Relaxed structures: Co5In2Ni

Biaxial strain was applied to Co5In2Ni in the (10-10) plane. Positive strain is tensile. The atoms and the rest of the lattice relaxed, so that the only stress is the imposed one.

Co5In2Ni (R3m), -2% biaxial strain in the (10-10) plane, spin-polarized, relaxed in PBEsol:
8
Lattice="0.028 -1.3404 2.4338 0.0008 -2.6823 0.0014 15.8253 1.3419 -0.6347" pbc="T T T"
Co 0.01 -2.682 0.006
Co 6.135 0 0.043
In 11.886 0.001 0.132
Co 1.788 -1.34 0.856
Co 7.936 -1.341 0.899
Ni 14.018 -1.34 0.952
In 3.98 -2.681 1.666
Co 9.737 -2.681 1.749

Co5In2Ni (R3m), -1% biaxial strain in the (10-10) plane, spin-polarized, relaxed in PBEsol:
8
Lattice="0.0137 -1.3537 2.4001 0.0008 -2.7097 0.0011 15.9927 1.3556 -0.7155" pbc="T T T"
Co 0.01 -2.709 0.005
Co 6.2 0.001 0.019
In 12.008 0.001 0.064
Co 1.8 -1.354 0.821
Co 8.013 -1.354 0.842
Ni 14.156 -1.353 0.868
In 4.012 -2.709 1.62
Co 9.826 -2.709 1.662

Co5In2Ni (R3m), +1% biaxial strain in the (10-10) plane, spin-polarized, relaxed in PBEsol:
8
Lattice="-0.0112 -1.3813 2.344 0.0008 -2.7644 0.0014 16.3258 1.3832 -0.8653" pbc="T T T"
In 12.252 0.001 -0.062
Co 6.334 0 -0.017
Co 8.169 -1.381 0.741
Ni 14.44 -1.38 0.715
Co 1.82 -1.382 0.76
In 4.077 -2.764 1.545
Co 10.002 -2.763 1.504
Co -0.001 -1.381 2.338

Co5In2Ni (R3m), +1% biaxial strain in the (10-10) plane, spin-polarized, relaxed in r2SCAN:
8
Lattice="-0.0159 -1.4003 2.3706 -0.0013 -2.7993 0.0032 16.5772 1.4133 -0.8996" pbc="T T T"
In 12.476 0.01 -0.077
Co 6.416 0.006 -0.043
Co 8.297 -1.393 0.736
Ni 14.672 -1.388 0.706
Co 1.829 -1.399 0.775
Co 10.175 -2.791 1.512
Co 16.54 0.013 1.468
In 4.115 -2.796 1.553

Co5In2Ni (R3m), +2% biaxial strain in the (10-10) plane, spin-polarized, relaxed in PBEsol:
8
Lattice="-0.0245 -1.3949 2.3178 0.0008 -2.7918 0.0014 16.4919 1.3968 -0.9498" pbc="T T T"
In 12.375 0.001 -0.131
Co 6.401 0.001 -0.038
Ni 14.583 -1.394 0.632
Co 1.828 -1.396 0.729
Co 8.246 -1.395 0.686
Co 10.088 -2.791 1.422
In 4.108 -2.791 1.505
Co -0.014 -1.394 2.305

Co5In2Ni (R3m), +2% biaxial strain in the (10-10) plane, spin-polarized, relaxed in r2SCAN:
8
Lattice="-0.0319 -1.4131 2.3435 -0.0013 -2.8271 0.002 16.747 1.4269 -1.003" pbc="T T T"
In 12.601 0.011 -0.159
Co 6.482 0.007 -0.086
Ni 14.818 -1.401 0.603
Co 8.375 -1.406 0.67
Co 1.838 -1.414 0.753
Co 16.693 0.014 1.33
Co 10.262 -2.819 1.424
In 4.145 -2.823 1.504

Co5In2Ni (R3m), +2% biaxial strain in the (10-10) plane, other dimensions held, spin-polarized, relaxed in PBEsol:
8
Lattice="0.0008 -1.3948 2.371 0.0008 -2.7918 0.0013 16.4834 1.3968 -0.7915" pbc="T T T"
Co 6.408 0 0.025
In 12.375 0.001 0
Co 1.83 -1.395 0.768
Co 8.255 -1.395 0.794
Ni 14.594 -1.394 0.802
In 4.126 -2.791 1.583
Co 10.1 -2.791 1.569
Co 0.01 -1.395 2.364

Co5In2Ni (R3m), +2% biaxial strain in the (10-10) plane, other dimensions held, spin-polarized, relaxed in r2SCAN:
8
Lattice="-0.0012 -1.4148 2.3996 -0.0013 -2.8271 0.004 16.7363 1.4275 -0.809" pbc="T T T"
Co 6.485 0.006 0.007
In 12.604 0.01 -0.002
Co 1.843 -1.413 0.787
Co 8.386 -1.406 0.797
Ni 14.829 -1.403 0.809
In 4.165 -2.824 1.599
Co 10.282 -2.819 1.587
Co 16.708 0.012 1.589
